Relaxed structures: YbZn2As2

One point defect at a time was put into YbZn2As2: As vacancy; Yb vacancy; Yb interstitial. The perfect cell has 30 atoms. Its lattice was held, and the atoms relaxed.

YbZn2As2 (P-3m1), relaxed in r2SCAN:
{"group": "P-3m1", "cell": {"a": 4.155, "c": 6.815}, "sites": [["As", "2d", "1/3", "2/3", 0.7444], ["Yb", "1a", 0, 0, 0], ["Zn", "2d", "1/3", "2/3", 0.3649]]}

YbZn2As2 (P-3m1), relaxed in PBEsol:
{"group": "P-3m1", "cell": {"a": 4.131, "c": 6.693}, "sites": [["As", "2d", "1/3", "2/3", 0.7475], ["Yb", "1a", 0, 0, 0], ["Zn", "2d", "1/3", "2/3", 0.3635]]}

A neutral As vacancy in YbZn2As2 (P-3m1), 30-atom cell, relaxed in r2SCAN:
{"group": "P31m", "cell": {"a": 7.196, "c": 13.63}, "sites": [["As", "1a", 0, 0, 0.867], ["As", "2b", "1/3", "2/3", 0.3645], ["As", "2b", "1/3", "2/3", 0.8673], ["As", "3c", 0, 0.3291, 0.1264], ["As", "3c", 0, 0.3324, 0.6184], ["Yb", "3c", 0, 0.6624, 0.4875], ["Yb", "3c", 0, 0.6702, 0.0036], ["Zn", "1a", 0, 0, 0.344], ["Zn", "1a", 0, 0, 0.6766], ["Zn", "2b", "1/3", "2/3", 0.1734], ["Zn", "2b", "1/3", "2/3", 0.6768], ["Zn", "3c", 0, 0.3331, 0.3099], ["Zn", "3c", 0, 0.3331, 0.8122]]}

A neutral As vacancy in YbZn2As2 (P-3m1), 30-atom cell, relaxed in PBEsol:
{"group": "P31m", "cell": {"a": 7.155, "c": 13.386}, "sites": [["As", "1a", 0, 0, 0.8691], ["As", "2b", "1/3", "2/3", 0.3657], ["As", "2b", "1/3", "2/3", 0.8687], ["As", "3c", 0, 0.3237, 0.1258], ["As", "3c", 0, 0.3324, 0.617], ["Yb", "3c", 0, 0.6628, 0.4885], ["Yb", "3c", 0, 0.6674, 0.0021], ["Zn", "1a", 0, 0, 0.3448], ["Zn", "1a", 0, 0, 0.6765], ["Zn", "2b", "1/3", "2/3", 0.1718], ["Zn", "2b", "1/3", "2/3", 0.676], ["Zn", "3c", 0, 0.3327, 0.8124], ["Zn", "3c", 0, 0.3345, 0.3114]]}

A neutral Yb vacancy in YbZn2As2 (P-3m1), 30-atom cell, relaxed in r2SCAN:
{"group": "P-31m", "cell": {"a": 7.196, "c": 13.63}, "sites": [["As", "6k", 0, 0.3312, 0.3738], ["As", "6k", 0, 0.3325, 0.8736], ["Yb", "1b", 0, 0, 0.5], ["Yb", "2c", "1/3", "2/3", 0], ["Yb", "2d", "1/3", "2/3", 0.5], ["Zn", "6k", 0, 0.3339, 0.1766], ["Zn", "6k", 0, 0.3371, 0.6879]]}

A neutral Yb vacancy in YbZn2As2 (P-3m1), 30-atom cell, relaxed in PBEsol:
{"group": "P-31m", "cell": {"a": 7.155, "c": 13.386}, "sites": [["As", "6k", 0, 0.329, 0.8766], ["As", "6k", 0, 0.3316, 0.3748], ["Yb", "1b", 0, 0, 0.5], ["Yb", "2c", "1/3", "2/3", 0], ["Yb", "2d", "1/3", "2/3", 0.5], ["Zn", "6k", 0, 0.3362, 0.6878], ["Zn", "6k", 0, 0.3373, 0.1765]]}
